Relaxed structures: Sn2GeSiO8

Shear strain was applied to Sn2GeSiO8 between [010] and [100]. The strain is the decrease of the right angle between them, in hundredths of a radian. Indices refer to the conventional cell of the ordered crystal (Pmmm). Only the atoms relaxed in the strained cells.

Sn2GeSiO8 (Pmmm), +1.5% shear strain between [010] and [100], relaxed in PBEsol (GPAW):
{"group": "P2/m", "cell": {"a": 3.008, "b": 6.52, "c": 6.415, "beta": 90.86}, "sites": [["Ge", "1e", 0.5, 0.5, 0], ["O", "2j", 0.5, 0.1833, 0], ["O", "2l", 0.5, 0.3024, 0.5], ["O", "2m", 0.0017, 0, 0.7176], ["O", "2n", 0.002, 0.5, 0.1829], ["Si", "1a", 0, 0, 0], ["Sn", "1f", 0, 0.5, 0.5], ["Sn", "1g", 0.5, 0, 0.5]]}

Sn2GeSiO8 (Pmmm), +3% shear strain between [010] and [100], relaxed in PBEsol (GPAW):
{"group": "P2/m", "cell": {"a": 3.008, "b": 6.52, "c": 6.416, "beta": 91.72}, "sites": [["Ge", "1e", 0.5, 0.5, 0], ["O", "2j", 0.5, 0.1834, 0], ["O", "2l", 0.5, 0.3024, 0.5], ["O", "2m", 0.0034, 0, 0.7177], ["O", "2n", 0.0041, 0.5, 0.183], ["Si", "1a", 0, 0, 0], ["Sn", "1f", 0, 0.5, 0.5], ["Sn", "1g", 0.5, 0, 0.5]]}

Sn2GeSiO8 (Pmmm), +4.5% shear strain between [010] and [100], relaxed in PBEsol (GPAW):
{"group": "P2/m", "cell": {"a": 3.009, "b": 6.52, "c": 6.416, "beta": 92.58}, "sites": [["Ge", "1e", 0.5, 0.5, 0], ["O", "2j", 0.5, 0.1835, 0], ["O", "2l", 0.5, 0.3024, 0.5], ["O", "2m", 0.0051, 0, 0.7178], ["O", "2n", 0.0061, 0.5, 0.1831], ["Si", "1a", 0, 0, 0], ["Sn", "1f", 0, 0.5, 0.5], ["Sn", "1g", 0.5, 0, 0.5]]}
